HfSnPt2S8 (C2/c)

This crystal was modelled from TiSnPt2S8 (C2/m; itself made from SnS2 by substitution) by replacing Ti by Hf, then rearranging the Hf and Pt atoms into a pattern of space group C2/c.

Structure relaxed by r2SCAN in the program VASP. Also run on that structure: the hybrid HSE06 (VASP). Relaxed separately: PBEsol (VASP).

Computing times, on virtual CPUs of a shared Intel Xeon server
Method | k-points | One run
r2SCAN (VASP) | 4×4×2 | not given
r2SCAN (GPAW) | 4×4×2 | 9.7 min on 8 CPUs
PBEsol (VASP) | 4×4×2 | not given
LAK (VASP) | 4×4×2 | not given
HSE06 (VASP) | 2×2×1 | not given
One run is the wall time to compute the 24-atom cell from scratch, at fixed geometry with those k-points, plus any analysis of its bands, orbitals and charges, which differs between methods.

Spin-orbit coupling is left out of the properties listed below, though the crystal holds Pt. The formation energy's elemental references include the S8 molecule.

Property | r2SCAN | HSE06 | PBEsol
Band gap (eV) | 1.09 | 1.75 | 0.78
Formation energy (eV/atom) | −0.764 | n/a | −0.676
Volume per atom (Å³) | 21.67 | n/a | 20.99
Harmonic-mean hole mass (m_e) | 0.92 | n/a | n/a

In r2SCAN the gap is indirect; the valence edge is mainly S p; the conduction edge is mainly Pt d and S p.

At 0 K, the machine-learned potential PET-OMAD-S+D3(BJ) finds it unstable, with imaginary vibration at the zone centre (down to 62i cm⁻¹). In r2SCAN another ordering, of space group C2/m, lies 23 meV/atom lower.

The crystal is monoclinic, C2/c (No. 15), with a = 12.770 Å, b = 7.030 Å, c = 12.288 Å, β = 109.4°. Its sites are S 8f (0.1084, 0.015, 0.8745), 8f (0.3815, 0.003, 0.1308), 8f (0.1198, 0.237, 0.1224), 8f (0.1137, 0.236, 0.6283); Pt 4e (0, 0.745, 1/4), 4a (0, 0, 0); Sn 4c (1/4, 1/4, 0); Hf 4b (0, 1/2, 0). Hf has 6 S at 2.55 Å; Sn has 6 S at 2.55 to 2.59 Å; Pt has 6 S at 2.39 to 2.42 Å.